Relaxed structures: Cr2O3

One point defect at a time was put into Cr2O3: O interstitial; Cr interstitial. The perfect cell has 40 atoms. Its lattice was held, and the atoms relaxed.

A neutral O interstitial in Cr2O3 (R-3c), 40-atom cell, spin-polarized, relaxed in PBEsol (Quantum ESPRESSO):
{"group": "C2", "cell": {"a": 10.737, "b": 9.696, "c": 7.234, "beta": 97.87}, "sites": [["Cr", "4c", 0.0923, 0.7494, 0.8927], ["Cr", "4c", 0.093, 0.7481, 0.4011], ["Cr", "4c", 0.0946, 0.2436, 0.4087], ["Cr", "4c", 0.0963, 0.2417, 0.9086], ["Cr", "4c", 0.1549, 0.9969, 0.5869], ["Cr", "4c", 0.1562, 0.9957, 0.0897], ["Cr", "4c", 0.1577, 0.4926, 0.6016], ["Cr", "4c", 0.1635, 0.4897, 0.1132], ["O", "2a", 0, 0.0869, 0], ["O", "2b", 0, 0.4022, 0.5], ["O", "2b", 0, 0.9034, 0.5], ["O", "4c", 0.0022, 0.5731, 0.9], ["O", "4c", 0.0779, 0.1656, 0.658], ["O", "4c", 0.0787, 0.8254, 0.1524], ["O", "4c", 0.081, 0.3177, 0.1593], ["O", "4c", 0.0831, 0.671, 0.6473], ["O", "4c", 0.1661, 0.9194, 0.8371], ["O", "4c", 0.1704, 0.0734, 0.3373], ["O", "4c", 0.1757, 0.5745, 0.3541], ["O", "4c", 0.1774, 0.4097, 0.8483], ["O", "4c", 0.2457, 0.6504, 0.002], ["O", "4c", 0.2496, 0.8379, 0.496]]}

A neutral Cr interstitial in Cr2O3 (R-3c), 40-atom cell, spin-polarized, relaxed in PBEsol (Quantum ESPRESSO):
{"group": "R3", "cell": {"a": 9.696, "c": 13.744}, "sites": [["Cr", "3a", 0, 0, 0.1519], ["Cr", "3a", 0, 0, 0.331], ["Cr", "3a", 0, 0, 0.4985], ["Cr", "3a", 0, 0, 0.6701], ["Cr", "3a", 0, 0, 0.8486], ["Cr", "9b", 0.0002, 0.5017, 0.6549], ["Cr", "9b", 0.0013, 0.4996, 0.3446], ["Cr", "9b", 0.0029, 0.4998, 0.8418], ["Cr", "9b", 0.1661, 0.8323, 0.4906], ["O", "9b", 0.0007, 0.3426, 0.2504], ["O", "9b", 0.0021, 0.1611, 0.7557], ["O", "9b", 0.0026, 0.8329, 0.5864], ["O", "9b", 0.0089, 0.6751, 0.0828], ["O", "9b", 0.0097, 0.1765, 0.081], ["O", "9b", 0.1604, 0.1588, 0.2453], ["O", "9b", 0.1666, 0.6776, 0.585], ["O", "9b", 0.1671, 0.4942, 0.0815]]}
